Relaxed structures: CaMg3Cu3

Films of CaMg3Cu3 with (0001) faces were cut to different thicknesses. Each has the bulk's composition, and bare surfaces. Indices refer to the conventional cell of the ordered crystal (P63/m). The in-plane lattice was held at the bulk's, and all atoms relaxed.

CaMg3Cu3 (P63/m), relaxed in PBEsol:
{"group": "P6_3/m", "cell": {"a": 8.541, "c": 4.222}, "sites": [["Ca", "2c", "1/3", "2/3", 0.25], ["Cu", "6h", 0.0439, 0.4533, 0.75], ["Mg", "6h", 0.0435, 0.7683, 0.75]]}

CaMg3Cu3 (P63/m), relaxed in r2SCAN+D3(BJ)-ATM:
{"group": "P6_3/m", "cell": {"a": 8.473, "c": 4.248}, "sites": [["Ca", "2c", "1/3", "2/3", 0.25], ["Cu", "6h", 0.0435, 0.4519, 0.75], ["Mg", "6h", 0.0393, 0.7692, 0.75]]}

The (0001) surface of CaMg3Cu3 (P63/m), 4.2 Å film, relaxed in r2SCAN:
14
Lattice="8.5858 0 0 -4.2929 7.4355 0 0 0 15.1106" pbc="T T F"
Ca 4.293 2.478 5.838
Mg 0.722 2.018 6.53
Mg -2.906 5.801 6.53
Mg 2.184 7.052 6.53
Cu -1.081 3.941 6.973
Cu 1.421 4.529 6.973
Cu -0.34 6.402 6.973
Cu 4.632 1.034 8.138
Cu 2.872 2.907 8.138
Cu 5.374 3.495 8.138
Mg 2.109 0.384 8.581
Mg 7.199 1.634 8.581
Mg 3.571 5.418 8.581
Ca 0 4.957 9.272

The (0001) surface of CaMg3Cu3 (P63/m), 4.2 Å film, relaxed in PBEsol:
14
Lattice="8.5421 0 0 -4.271 7.3977 0 0 0 15.1106" pbc="T T F"
Ca 4.271 2.466 5.848
Mg 0.73 1.998 6.52
Mg -2.905 5.767 6.52
Mg 2.176 7.031 6.52
Cu -1.072 3.922 6.974
Cu 1.411 4.508 6.974
Cu -0.339 6.365 6.974
Cu 4.61 1.033 8.137
Cu 2.86 2.889 8.137
Cu 5.343 3.476 8.137
Mg 2.095 0.367 8.591
Mg 7.176 1.631 8.591
Mg 3.541 5.399 8.591
Ca 0 4.932 9.262

The (0001) surface of CaMg3Cu3 (P63/m), 4.2 Å film, relaxed in r2SCAN+D3(BJ)-ATM:
14
Lattice="8.4727 0 0 -4.2364 7.3376 0 0 0 15.1106" pbc="T T F"
Ca 4.236 2.446 5.876
Mg 0.705 1.946 6.494
Mg -2.904 5.754 6.494
Mg 2.199 6.976 6.494
Cu -1.084 3.879 6.926
Cu 1.42 4.459 6.926
Cu -0.335 6.337 6.926
Cu 4.572 1 8.185
Cu 2.817 2.878 8.185
Cu 5.321 3.459 8.185
Mg 2.038 0.362 8.617
Mg 7.14 1.584 8.617
Mg 3.531 5.392 8.617
Ca 0 4.892 9.234

The (0001) surface of CaMg3Cu3 (P63/m), 6.3 Å film, relaxed in r2SCAN:
21
Lattice="8.5858 0 0 -4.2929 7.4355 0 0 0 17.2212" pbc="T T F"
Mg 0.636 1.832 6.495
Cu -1.209 3.913 6.494
Cu 1.508 4.432 6.494
Mg -3.024 5.969 6.495
Cu -0.299 6.525 6.494
Mg 2.388 7.07 6.495
Ca 4.293 2.478 6.69
Cu 5.123 0.238 8.611
Mg 2.467 0.302 8.611
Mg 7.091 1.986 8.611
Cu 1.937 2.88 8.611
Cu 5.818 4.318 8.611
Ca 0 4.957 8.611
Mg 3.32 5.148 8.611
Ca 4.293 2.478 10.531
Mg 0.636 1.832 10.726
Cu -1.209 3.913 10.727
Cu 1.508 4.432 10.727
Mg -3.024 5.969 10.726
Cu -0.299 6.525 10.727
Mg 2.388 7.07 10.726

The (0001) surface of CaMg3Cu3 (P63/m), 6.3 Å film, relaxed in PBEsol:
21
Lattice="8.5421 0 0 -4.271 7.3977 0 0 0 17.2212" pbc="T T F"
Mg 0.64 1.827 6.484
Cu -1.194 3.901 6.499
Cu 1.49 4.413 6.499
Mg -3.009 5.93 6.484
Cu -0.295 6.481 6.499
Mg 2.369 7.038 6.484
Ca 4.271 2.466 6.715
Cu 5.093 0.24 8.611
Mg 2.451 0.29 8.611
Mg 7.065 1.978 8.611
Cu 1.932 2.867 8.611
Cu 5.788 4.291 8.611
Ca 0 4.932 8.611
Mg 3.297 5.13 8.611
Ca 4.271 2.466 10.506
Mg 0.64 1.827 10.738
Cu -1.194 3.901 10.722
Cu 1.49 4.413 10.722
Mg -3.009 5.93 10.738
Cu -0.295 6.481 10.722
Mg 2.369 7.038 10.738

The (0001) surface of CaMg3Cu3 (P63/m), 6.3 Å film, relaxed in r2SCAN+D3(BJ)-ATM:
21
Lattice="8.4727 0 0 -4.2364 7.3376 0 0 0 17.2212" pbc="T T F"
Mg 0.65 1.792 6.457
Cu -1.198 3.837 6.495
Cu 1.512 4.382 6.495
Mg -3.009 5.878 6.457
Cu -0.315 6.456 6.495
Mg 2.359 7.005 6.457
Ca 4.236 2.446 6.683
Cu 5.058 0.232 8.611
Mg 2.386 0.269 8.611
Mg 7.047 1.932 8.611
Cu 1.909 2.841 8.611
Cu 5.743 4.264 8.611
Ca 0 4.892 8.611
Mg 3.276 5.137 8.611
Ca 4.236 2.446 10.538
Cu -1.198 3.837 10.727
Cu 1.512 4.382 10.727
Cu -0.315 6.456 10.727
Mg 0.65 1.792 10.764
Mg -3.009 5.878 10.764
Mg 2.359 7.005 10.764

The (0001) surface of CaMg3Cu3 (P63/m), 8.4 Å film, relaxed in r2SCAN:
28
Lattice="8.5858 0 0 -4.2929 7.4355 0 0 0 19.3318" pbc="T T F"
Mg 0.647 1.831 6.272
Mg -3.031 5.959 6.272
Mg 2.383 7.08 6.272
Ca 4.293 2.478 6.531
Cu -1.073 3.997 6.668
Cu 1.368 4.508 6.668
Cu -0.295 6.367 6.668
Cu 5.168 0.191 8.358
Cu 1.874 2.864 8.358
Cu 5.836 4.38 8.358
Mg 2.334 0.203 8.53
Mg 7.243 1.92 8.53
Mg 3.301 5.313 8.53
Ca 0 4.957 9.21
Ca 4.293 2.478 10.121
Mg 0.991 2.123 10.802
Mg -2.95 5.515 10.802
Mg 1.959 7.233 10.802
Cu -1.544 3.055 10.974
Cu 2.419 4.571 10.974
Cu -0.875 7.245 10.974
Cu 4.588 1.069 12.664
Cu 2.925 2.928 12.664
Cu 5.366 3.439 12.664
Ca 0 4.957 12.8
Mg 1.91 0.355 13.06
Mg 7.324 1.476 13.06
Mg 3.646 5.604 13.06

The (0001) surface of CaMg3Cu3 (P63/m), 8.4 Å film, relaxed in PBEsol:
28
Lattice="8.5421 0 0 -4.271 7.3977 0 0 0 19.3318" pbc="T T F"
Mg 0.664 1.834 6.284
Mg -3.014 5.906 6.284
Mg 2.351 7.055 6.284
Ca 4.271 2.466 6.57
Cu -1.062 3.964 6.684
Cu 1.369 4.496 6.684
Cu -0.307 6.335 6.684
Cu 5.111 0.2 8.388
Cu 1.889 2.871 8.388
Cu 5.813 4.326 8.388
Mg 2.309 0.206 8.534
Mg 7.209 1.897 8.534
Mg 3.295 5.295 8.534
Ca 0 4.932 9.199
Ca 4.271 2.466 10.133
Mg 0.976 2.103 10.798
Mg -2.938 5.501 10.798
Mg 1.962 7.191 10.798
Cu -1.542 3.072 10.944
Cu 2.382 4.526 10.944
Cu -0.84 7.198 10.944
Cu 4.578 1.062 12.648
Cu 2.902 2.902 12.648
Cu 5.333 3.434 12.648
Ca 0 4.932 12.762
Mg 1.92 0.342 13.048
Mg 7.285 1.492 13.048
Mg 3.607 5.563 13.048

The (0001) surface of CaMg3Cu3 (P63/m), 8.4 Å film, relaxed in r2SCAN+D3(BJ)-ATM:
28
Lattice="8.4727 0 0 -4.2364 7.3376 0 0 0 19.3318" pbc="T T F"
Mg 0.65 1.796 6.229
Mg -3.007 5.876 6.229
Mg 2.356 7.003 6.229
Ca 4.236 2.446 6.529
Cu -1.062 3.925 6.669
Cu 1.368 4.456 6.669
Cu -0.306 6.295 6.669
Cu 5.124 0.171 8.361
Cu 1.822 2.814 8.361
Cu 5.762 4.352 8.361
Mg 2.256 0.168 8.526
Mg 7.199 1.87 8.526
Mg 3.254 5.299 8.526
Ca 0 4.892 9.234
Ca 4.236 2.446 10.098
Mg 0.982 2.038 10.806
Mg -2.962 5.468 10.806
Mg 1.98 7.169 10.806
Cu -1.526 2.985 10.971
Cu 2.414 4.523 10.971
Cu -0.888 7.166 10.971
Cu 4.543 1.043 12.663
Cu 2.868 2.882 12.663
Cu 5.298 3.413 12.663
Ca 0 4.892 12.803
Mg 1.88 0.334 13.102
Mg 7.243 1.461 13.102
Mg 3.586 5.542 13.102

The (0001) surface of CaMg3Cu3 (P63/m), 10.6 Å film, relaxed in r2SCAN:
35
Lattice="8.5858 0 0 -4.2929 7.4355 0 0 0 21.4424" pbc="T T F"
Mg 0.649 1.842 6.397
Mg -3.022 5.952 6.397
Mg 2.373 7.077 6.397
Cu -1.113 3.993 6.623
Cu 1.392 4.475 6.623
Cu -0.278 6.403 6.623
Ca 4.293 2.478 6.663
Cu 5.037 0.238 8.508
Mg 2.347 0.3 8.527
Mg 7.152 1.883 8.527
Cu 1.981 2.954 8.508
Cu 5.861 4.243 8.508
Mg 3.379 5.252 8.527
Ca 0 4.957 8.992
Mg 0.789 1.919 10.721
Ca 4.293 2.478 10.721
Cu -1.688 3.365 10.721
Cu 2.223 4.291 10.721
Mg -3.026 5.792 10.721
Cu -0.535 7.215 10.721
Mg 2.236 7.16 10.721
Ca 0 4.957 12.45
Cu 5.037 0.238 12.934
Mg 2.347 0.3 12.916
Mg 7.152 1.883 12.916
Cu 1.981 2.954 12.934
Cu 5.861 4.243 12.934
Mg 3.379 5.252 12.916
Ca 4.293 2.478 14.779
Cu -1.113 3.993 14.819
Cu 1.392 4.475 14.819
Cu -0.278 6.403 14.819
Mg 0.649 1.842 15.045
Mg -3.022 5.952 15.045
Mg 2.373 7.077 15.045

The (0001) surface of CaMg3Cu3 (P63/m), 10.6 Å film, relaxed in PBEsol:
35
Lattice="8.5421 0 0 -4.271 7.3977 0 0 0 21.4424" pbc="T T F"
Mg 0.657 1.84 6.399
Mg -3.006 5.909 6.399
Mg 2.35 7.047 6.399
Cu -1.104 3.969 6.647
Cu 1.386 4.457 6.647
Cu -0.282 6.369 6.647
Ca 4.271 2.466 6.694
Cu 5.013 0.245 8.524
Mg 2.338 0.293 8.53
Mg 7.119 1.878 8.53
Cu 1.977 2.934 8.524
Cu 5.824 4.219 8.524
Mg 3.356 5.226 8.53
Ca 0 4.932 9.004
Mg 0.785 1.912 10.721
Ca 4.271 2.466 10.721
Cu -1.675 3.35 10.721
Cu 2.207 4.272 10.721
Mg -3.007 5.762 10.721
Mg 2.223 7.121 10.721
Cu -0.532 7.173 10.721
Ca 0 4.932 12.438
Cu 5.013 0.245 12.919
Mg 2.338 0.293 12.912
Mg 7.119 1.878 12.912
Cu 1.977 2.934 12.919
Cu 5.824 4.219 12.919
Mg 3.356 5.226 12.912
Ca 4.271 2.466 14.748
Cu -1.104 3.969 14.796
Cu 1.386 4.457 14.796
Cu -0.282 6.369 14.796
Mg 0.657 1.84 15.043
Mg -3.006 5.909 15.043
Mg 2.35 7.047 15.043

The (0001) surface of CaMg3Cu3 (P63/m), 10.6 Å film, relaxed in r2SCAN+D3(BJ)-ATM:
35
Lattice="8.4727 0 0 -4.2364 7.3376 0 0 0 21.4424" pbc="T T F"
Mg 0.661 1.806 6.355
Mg -3.003 5.862 6.355
Mg 2.342 7.007 6.355
Ca 4.236 2.446 6.645
Cu -1.105 3.919 6.622
Cu 1.394 4.421 6.622
Cu -0.29 6.335 6.622
Cu 4.966 0.245 8.511
Mg 2.264 0.266 8.517
Mg 7.11 1.828 8.517
Cu 1.966 2.915 8.511
Cu 5.778 4.178 8.511
Mg 3.334 5.244 8.517
Ca 0 4.892 8.996
Mg 0.803 1.875 10.721
Ca 4.236 2.446 10.721
Cu -1.646 3.282 10.721
Cu 2.217 4.271 10.721
Mg -3.014 5.704 10.721
Cu -0.571 7.122 10.721
Mg 2.211 7.096 10.721
Ca 0 4.892 12.446
Cu 4.966 0.245 12.931
Mg 2.264 0.266 12.926
Mg 7.11 1.828 12.926
Cu 1.966 2.915 12.931
Cu 5.778 4.178 12.931
Mg 3.334 5.244 12.926
Ca 4.236 2.446 14.798
Cu -1.105 3.919 14.82
Cu 1.394 4.421 14.82
Cu -0.29 6.335 14.82
Mg 0.661 1.806 15.087
Mg -3.003 5.862 15.087
Mg 2.342 7.007 15.087
